Relaxed structures: ScZn2Ga

In ScZn2Ga, every Ga atom was replaced by Al, Si or In. Each began in the structure of ScZn2Ga, and the atoms and the lattice relaxed within its symmetry.

ScZn2Ga (P4/mmm), relaxed in optB86b-vdW (VASP):
{"group": "P4/mmm", "cell": {"a": 4.003, "c": 4.118}, "sites": [["Ga", "1c", 0.5, 0.5, 0], ["Sc", "1a", 0, 0, 0], ["Zn", "2e", 0, 0.5, 0.5]]}

ScZn2Ga (P4/mmm), relaxed in TPSS (VASP):
{"group": "P4/mmm", "cell": {"a": 3.98, "c": 4.084}, "sites": [["Ga", "1c", 0.5, 0.5, 0], ["Sc", "1a", 0, 0, 0], ["Zn", "2e", 0, 0.5, 0.5]]}

ScZn2Ga (P4/mmm), relaxed in OFR2 (VASP):
{"group": "P4/mmm", "cell": {"a": 3.973, "c": 4.073}, "sites": [["Ga", "1c", 0.5, 0.5, 0], ["Sc", "1a", 0, 0, 0], ["Zn", "2e", 0, 0.5, 0.5]]}

ScZn2Ga (P4/mmm), relaxed in LDA (CP2K):
{"group": "P4/mmm", "cell": {"a": 3.924, "c": 4.024}, "sites": [["Ga", "1c", 0.5, 0.5, 0], ["Sc", "1a", 0, 0, 0], ["Zn", "2e", 0, 0.5, 0.5]]}

ScZn2Al (P4/mmm), relaxed in PBEsol (our DFT code):
{"group": "P4/mmm", "cell": {"a": 4.037, "c": 3.984}, "sites": [["Al", "1c", 0.5, 0.5, 0], ["Sc", "1a", 0, 0, 0], ["Zn", "2e", 0, 0.5, 0.5]]}

ScZn2Al (P4/mmm), relaxed in optB86b-vdW (VASP):
{"group": "P4/mmm", "cell": {"a": 4.066, "c": 4.022}, "sites": [["Al", "1c", 0.5, 0.5, 0], ["Sc", "1a", 0, 0, 0], ["Zn", "2e", 0, 0.5, 0.5]]}

ScZn2Al (P4/mmm), relaxed in OFR2 (VASP):
{"group": "P4/mmm", "cell": {"a": 4.039, "c": 3.985}, "sites": [["Al", "1c", 0.5, 0.5, 0], ["Sc", "1a", 0, 0, 0], ["Zn", "2e", 0, 0.5, 0.5]]}

ScZn2Al (P4/mmm), relaxed in LDA (CP2K):
{"group": "P4/mmm", "cell": {"a": 3.99, "c": 3.926}, "sites": [["Al", "1c", 0.5, 0.5, 0], ["Sc", "1a", 0, 0, 0], ["Zn", "2e", 0, 0.5, 0.5]]}

ScZn2Si (P4/mmm), relaxed in PBEsol (our DFT code):
{"group": "P4/mmm", "cell": {"a": 3.869, "c": 4.091}, "sites": [["Sc", "1a", 0, 0, 0], ["Si", "1c", 0.5, 0.5, 0], ["Zn", "2e", 0, 0.5, 0.5]]}

ScZn2Si (P4/mmm), relaxed in optB86b-vdW (VASP):
{"group": "P4/mmm", "cell": {"a": 3.9, "c": 4.143}, "sites": [["Sc", "1a", 0, 0, 0], ["Si", "1c", 0.5, 0.5, 0], ["Zn", "2e", 0, 0.5, 0.5]]}

ScZn2Si (P4/mmm), relaxed in TPSS (VASP):
{"group": "P4/mmm", "cell": {"a": 3.877, "c": 4.103}, "sites": [["Sc", "1a", 0, 0, 0], ["Si", "1c", 0.5, 0.5, 0], ["Zn", "2e", 0, 0.5, 0.5]]}

ScZn2Si (P4/mmm), relaxed in OFR2 (VASP):
{"group": "P4/mmm", "cell": {"a": 3.881, "c": 4.104}, "sites": [["Sc", "1a", 0, 0, 0], ["Si", "1c", 0.5, 0.5, 0], ["Zn", "2e", 0, 0.5, 0.5]]}

ScZn2Si (P4/mmm), relaxed in LDA (CP2K):
{"group": "P4/mmm", "cell": {"a": 3.828, "c": 4.051}, "sites": [["Sc", "1a", 0, 0, 0], ["Si", "1c", 0.5, 0.5, 0], ["Zn", "2e", 0, 0.5, 0.5]]}

ScZn2In (P4/mmm), relaxed in PBEsol (our DFT code):
{"group": "P4/mmm", "cell": {"a": 4.176, "c": 4.093}, "sites": [["In", "1c", 0.5, 0.5, 0], ["Sc", "1a", 0, 0, 0], ["Zn", "2e", 0, 0.5, 0.5]]}

ScZn2In (P4/mmm), relaxed in optB86b-vdW (VASP):
{"group": "P4/mmm", "cell": {"a": 4.208, "c": 4.136}, "sites": [["In", "1c", 0.5, 0.5, 0], ["Sc", "1a", 0, 0, 0], ["Zn", "2e", 0, 0.5, 0.5]]}

ScZn2In (P4/mmm), relaxed in OFR2 (VASP):
{"group": "P4/mmm", "cell": {"a": 4.183, "c": 4.093}, "sites": [["In", "1c", 0.5, 0.5, 0], ["Sc", "1a", 0, 0, 0], ["Zn", "2e", 0, 0.5, 0.5]]}

ScZn2In (P4/mmm), relaxed in LDA (CP2K):
{"group": "P4/mmm", "cell": {"a": 4.128, "c": 4.042}, "sites": [["In", "1c", 0.5, 0.5, 0], ["Sc", "1a", 0, 0, 0], ["Zn", "2e", 0, 0.5, 0.5]]}

ScZn2Al (P4/mmm), held on the lattice of ScZn2Ga, relaxed in r2SCAN (our DFT code):
{"group": "P4/mmm", "cell": {"a": 4.002, "c": 4.104}, "sites": [["Al", "1c", 0.5, 0.5, 0], ["Sc", "1a", 0, 0, 0], ["Zn", "2e", 0, 0.5, 0.5]]}

ScZn2Al (P4/mmm), held on the lattice of ScZn2Ga, relaxed in PBEsol (our DFT code):
{"group": "P4/mmm", "cell": {"a": 3.974, "c": 4.071}, "sites": [["Al", "1c", 0.5, 0.5, 0], ["Sc", "1a", 0, 0, 0], ["Zn", "2e", 0, 0.5, 0.5]]}

ScZn2Al (P4/mmm), held on the lattice of ScZn2Ga, relaxed in optB86b-vdW (VASP):
{"group": "P4/mmm", "cell": {"a": 4.003, "c": 4.118}, "sites": [["Al", "1c", 0.5, 0.5, 0], ["Sc", "1a", 0, 0, 0], ["Zn", "2e", 0, 0.5, 0.5]]}

ScZn2Al (P4/mmm), held on the lattice of ScZn2Ga, relaxed in OFR2 (VASP):
{"group": "P4/mmm", "cell": {"a": 3.973, "c": 4.073}, "sites": [["Al", "1c", 0.5, 0.5, 0], ["Sc", "1a", 0, 0, 0], ["Zn", "2e", 0, 0.5, 0.5]]}

ScZn2Al (P4/mmm), held on the lattice of ScZn2Ga, relaxed in LDA (CP2K):
{"group": "P4/mmm", "cell": {"a": 3.924, "c": 4.024}, "sites": [["Al", "1c", 0.5, 0.5, 0], ["Sc", "1a", 0, 0, 0], ["Zn", "2e", 0, 0.5, 0.5]]}
